Relaxed structures: TiMoMn4

In TiMoMn4, every Mo atom was replaced by Nb or W. Each began in the structure of TiMoMn4, and the atoms and the lattice relaxed within its symmetry.

TiWMn4 (F-43m), relaxed in PBEsol (Quantum ESPRESSO):
{"group": "F-43m", "cell": {"a": 6.615}, "sites": [["Mn", "16e", 0.126, 0.126, 0.626], ["Ti", "4a", 0, 0, 0], ["W", "4c", 0.25, 0.25, 0.25]]}
